Crystal record: Ta2Mo4PtAl (Pm)

This crystal was modelled from Nb2Mo4PtAl (Pm; itself made from Mo3Al by substitution) by replacing Nb by Ta.

How was it computed?
The geometry is from r2SCAN (our DFT code, 500 eV cutoff) under symmetry constraints. Single-point runs followed with the hybrid HSE06 (our DFT code). Values from PBEsol (our DFT code) follow a separate relaxation.

Computing times, on virtual CPUs of a shared AMD EPYC server
Method | k-points | One run
r2SCAN (our DFT code) | 7×7×7 | 2 min on 1 CPU
PBEsol (our DFT code) | 7×7×7 | 87 s on 1 CPU
r2SCAN+rVV10 (VASP) | 7×7×7 | not given
HSE06 (our DFT code) | 6×6×6 | 1.7 min on 4 CPUs
One run is the wall time to compute the 8-atom cell from scratch, at fixed geometry with those k-points, plus any analysis of its bands, orbitals and charges, which differs between methods.

In a related crystal, the density of states at E_F still moved on a denser k-mesh. HSE06 tends to make a metal's bands too wide and its moments too large, so a GGA is often nearer to measurement. The density of states is a broadened average over interpolated bands, and can be 20% or more from the value at the Fermi level itself.

What does the calculation predict?
Property | Method and value
Formation energy (eV/atom) | r2SCAN gives −0.253, PBEsol gives −0.240
Volume per atom (Å³) | r2SCAN gives 15.95, PBEsol gives 15.69
Bulk modulus (GPa) | PBEsol gives 247
Density of states at E_F (states/eV per atom) | r2SCAN gives 1.02, HSE06 gives 0.81, PBEsol gives 1.04
Shear modulus (GPa) | PBEsol gives 108
Debye temperature from elasticity (K) | PBEsol gives 386

It has no band gap in r2SCAN, and the states at the Fermi level are mainly Mo d and Ta d. It has none in HSE06 either. The machine-learned potential SevenNet-0 disagrees on the shear modulus, giving 70 GPa.

What is known of its stability?
At 0 K, r2SCAN finds no imaginary vibration in a supercell of 64 atoms.

Where are the atoms?
The crystal is monoclinic (Pm). Its primitive cell in POSCAR format:
Ta2Mo4PtAl
1.0
5.0383 0 0.0147
0 5.0088 0
0.0148 0 5.056
Al Ta Mo Pt
1 2 4 1
Direct
0.4975 0.5 0.5022
0.4942 0 0.2464
0.7544 0.5 0.9942
0.0011 0.746 0.5044
0.0011 0.254 0.5044
0.4961 0 0.7425
0.2585 0.5 0.0055
0.9972 0 0.0004